Relaxed structures: MoTiCSi

Hydrostatic pressure was applied to MoTiCSi. The atoms and the lattice relaxed at each pressure.

MoTiCSi (R3m), at 1.5 GPa, relaxed in r2SCAN (VASP):
{"group": "R3m", "cell": {"a": 3.064, "c": 19.108}, "sites": [["C", "3a", 0, 0, 0.7501], ["Mo", "3a", 0, 0, 0.0225], ["Si", "3a", 0, 0, 0.2521], ["Ti", "3a", 0, 0, 0.4754]]}

MoTiCSi (R3m), at 1.5 GPa, relaxed in PBEsol (GPAW):
{"group": "R3m", "cell": {"a": 3.026, "c": 19.185}, "sites": [["C", "3a", 0, 0, 0.75], ["Mo", "3a", 0, 0, 0.0229], ["Si", "3a", 0, 0, 0.2516], ["Ti", "3a", 0, 0, 0.4755]]}

MoTiCSi (R3m), at 3 GPa, relaxed in r2SCAN (VASP):
{"group": "R3m", "cell": {"a": 3.055, "c": 19.078}, "sites": [["C", "3a", 0, 0, 0.7501], ["Mo", "3a", 0, 0, 0.0223], ["Si", "3a", 0, 0, 0.2519], ["Ti", "3a", 0, 0, 0.4756]]}

MoTiCSi (R3m), at 3 GPa, relaxed in PBEsol (GPAW):
{"group": "R3m", "cell": {"a": 3.017, "c": 19.151}, "sites": [["C", "3a", 0, 0, 0.2499], ["Mo", "3a", 0, 0, 0.9772], ["Si", "3a", 0, 0, 0.7486], ["Ti", "3a", 0, 0, 0.5243]]}

MoTiCSi (R3m), at 6 GPa, relaxed in r2SCAN (VASP):
{"group": "R3m", "cell": {"a": 3.036, "c": 19.023}, "sites": [["C", "3a", 0, 0, 0.7503], ["Mo", "3a", 0, 0, 0.0221], ["Si", "3a", 0, 0, 0.2516], ["Ti", "3a", 0, 0, 0.476]]}

MoTiCSi (R3m), at 6 GPa, relaxed in PBEsol (GPAW):
{"group": "R3m", "cell": {"a": 3.0, "c": 19.089}, "sites": [["C", "3a", 0, 0, 0.2498], ["Mo", "3a", 0, 0, 0.9775], ["Si", "3a", 0, 0, 0.7488], ["Ti", "3a", 0, 0, 0.5239]]}
